AuCoSn2 (R3)

This crystal was modelled from AuCuSn2 (R3; itself made from SnCu by substitution) by replacing Cu by Co.

We optimised the atoms and lattice with plane-wave PBE in VASP, keeping the symmetry. We then ran LAK (VASP) on the result. For comparison we relaxed it with the machine-learned potential PET-OMat-S.

Computing times, on virtual CPUs of a shared server
Method | k-points | One run
PBE (VASP) | 5×5×5 | 2.1 min on 4 CPUs
LAK (VASP) | 5×5×5 | 5.3 min on 4 CPUs
PET-OMat-S | n/a | under 1 s on 1 CPU
One run is the wall time to compute the 12-atom cell from scratch, at fixed geometry with those k-points, plus any analysis of its bands, orbitals and charges, which differs between methods.

The density of states is a broadened average over interpolated bands, and can be 20% or more from the value at the Fermi level itself. The properties listed below are for a state with no moment on Co.

The crystal is trigonal (R3). Its primitive cell in fractional coordinates:
a, b, c = 6.784, 6.784, 6.784 Å; α, β, γ = 64.37°, 64.37°, 64.37°
Co 0.1671 0.1671 0.1671
Co 0.6659 0.6659 0.6659
Co 0.8356 0.8356 0.8356
Sn 0.7782 0.4407 0.0462
Sn 0.2429 0.5777 0.9135
Sn 0.0462 0.7782 0.4407
Sn 0.5777 0.9135 0.2429
Sn 0.4407 0.0462 0.7782
Sn 0.9135 0.2429 0.5777
Au 0.0014 0.0014 0.0014
Au 0.3315 0.3315 0.3315
Au 0.4994 0.4994 0.4994

Property | Method and value
Formation energy (eV/atom) | PBE gives −0.084, PET-OMat-S gives −0.090
Volume per atom (Å³) | PBE gives 20.16, PET-OMat-S gives 20.18
Bulk modulus (GPa) | PET-OMat-S gives 96
Density of states within 0.4 eV of E_F (states/eV per atom) | PBE gives 0.62, LAK gives 0.50

It has no band gap in PBE, and the states at the Fermi level are mainly Co d.

At 0 K, PET-OMat-S finds no imaginary vibration at the zone centre.